Computed properties of RbO4Cl (Cmcm)

This crystal was built from NaO4Cl (Cmcm) by replacing Na by Rb.

How was it computed?
PBEsol: plane-wave DFT (Quantum ESPRESSO), gave the structure
PBE0@PBE: hybrid DFT (GPAW), at the PBEsol geometry
MACE-MPA-0: machine-learned potential, relaxed for itself
r2SCAN: meta-GGA DFT (VASP), at the PBEsol geometry

Computing times, on virtual CPUs of a shared server
Method | k-points | One run
PBEsol (Quantum ESPRESSO) | 5×5×4 | 3 min on 2 CPUs
r2SCAN (VASP) | 5×5×4 | not given
PBE0@PBE (GPAW) | 3×3×2 | not given
MACE-MPA-0 | n/a | under 1 s on 1 CPU
One run is the wall time to compute the 12-atom cell from scratch, at fixed geometry with those k-points, plus any analysis of its bands, orbitals and charges, which differs between methods.

Where are the atoms?
The crystal is orthorhombic (Cmcm). Its primitive cell in POSCAR format:
RbO4Cl
1.0
3.9979 -3.6285 0
3.9979 3.6285 0
0 0 8.1721
O Rb Cl
8 2 2
Direct
0.2189 0.0778 0.75
0.7811 0.9222 0.25
0.9222 0.7811 0.75
0.0778 0.2189 0.25
0.6945 0.3055 0.1051
0.3055 0.6945 0.6051
0.6945 0.3055 0.3949
0.3055 0.6945 0.8949
0.3113 0.6887 0.25
0.6887 0.3113 0.75
0.8121 0.1879 0.25
0.1879 0.8121 0.75

Rb has 8 O at 2.90 to 3.02 Å; Cl has 4 O at 1.46 Å.

What does the calculation predict?
Property | Method and value
Band gap (eV) | PBEsol gives 5.63, PBE0@PBE gives 8.30, r2SCAN gives 6.27
Formation energy (eV/atom) | PBEsol gives −0.769, MACE-MPA-0 gives −0.825
Volume per atom (Å³) | PBEsol gives 19.76, MACE-MPA-0 gives 20.57
Harmonic-mean electron mass (m_e) | PBEsol gives 0.606

In PBEsol the gap is indirect; the valence edge is mainly O p.

What is known of its stability?
At 0 K, MACE-MPA-0 finds it unstable, with imaginary vibration at the zone centre (down to 31i cm⁻¹).